Relaxed structures: Ru2P

Films of Ru2P with (010) faces were cut to different thicknesses. Each has the bulk's composition, and bare surfaces. The in-plane lattice was held at the bulk's, and all atoms relaxed.

Ru2P (Pnma), relaxed in PBEsol (Quantum ESPRESSO):
{"group": "Pnma", "cell": {"a": 5.826, "b": 3.836, "c": 6.928}, "sites": [["P", "4c", 0.2492, 0.25, 0.8891], ["Ru", "4c", 0.0149, 0.75, 0.6548], ["Ru", "4c", 0.1406, 0.75, 0.0765]]}

The (010) surface of Ru2P (Pnma), 3.8 Å film, relaxed in PBEsol (Quantum ESPRESSO):
12
Lattice="6.9286 0 0 0 5.8254 0 0 0 14.9189" pbc="T T F"
Ru 0.394 0.815 6.517
P 2.737 1.406 6.496
Ru 3.07 3.728 6.517
P 0.728 4.318 6.496
Ru 4.703 0.156 6.733
Ru 5.69 3.068 6.733
Ru 1.239 2.757 8.186
Ru 2.225 5.67 8.186
P 6.201 1.507 8.423
Ru 3.858 2.098 8.402
P 4.192 4.42 8.423
Ru 6.535 5.01 8.402

The (010) surface of Ru2P (Pnma), 5.8 Å film, relaxed in PBEsol (Quantum ESPRESSO):
18
Lattice="6.9286 0 0 0 5.8254 0 0 0 16.8378" pbc="T T F"
P 2.837 1.413 6.413
P 0.628 4.326 6.413
Ru 0.569 0.833 6.527
Ru 2.895 3.746 6.527
Ru 4.667 0.084 6.693
Ru 5.726 2.996 6.693
P 6.214 1.486 8.419
Ru 3.851 2.085 8.419
Ru 1.19 2.873 8.419
P 4.179 4.399 8.419
Ru 6.542 4.998 8.419
Ru 2.274 5.786 8.419
Ru 4.667 0.084 10.145
Ru 5.726 2.996 10.145
Ru 0.569 0.833 10.311
Ru 2.895 3.746 10.311
P 2.837 1.413 10.424
P 0.628 4.326 10.424

The (010) surface of Ru2P (Pnma), 7.7 Å film, relaxed in PBEsol (Quantum ESPRESSO):
24
Lattice="6.9286 0 0 0 5.8254 0 0 0 18.7567" pbc="T T F"
P 2.835 1.375 6.432
P 0.629 4.287 6.432
Ru 0.579 0.768 6.548
Ru 2.885 3.68 6.548
Ru 4.698 0.089 6.676
Ru 5.695 3.002 6.676
P 6.167 1.443 8.336
P 4.226 4.356 8.336
Ru 3.903 2.043 8.445
Ru 6.489 4.956 8.445
Ru 1.144 2.824 8.452
Ru 2.32 5.737 8.452
Ru 4.608 0.089 10.305
Ru 0.439 0.869 10.312
Ru 5.784 3.001 10.305
Ru 3.025 3.782 10.312
P 2.702 1.469 10.421
P 0.762 4.382 10.421
Ru 1.234 2.823 12.081
Ru 2.23 5.736 12.081
Ru 4.044 2.145 12.209
Ru 6.349 5.058 12.209
P 6.299 1.538 12.325
P 4.094 4.451 12.325
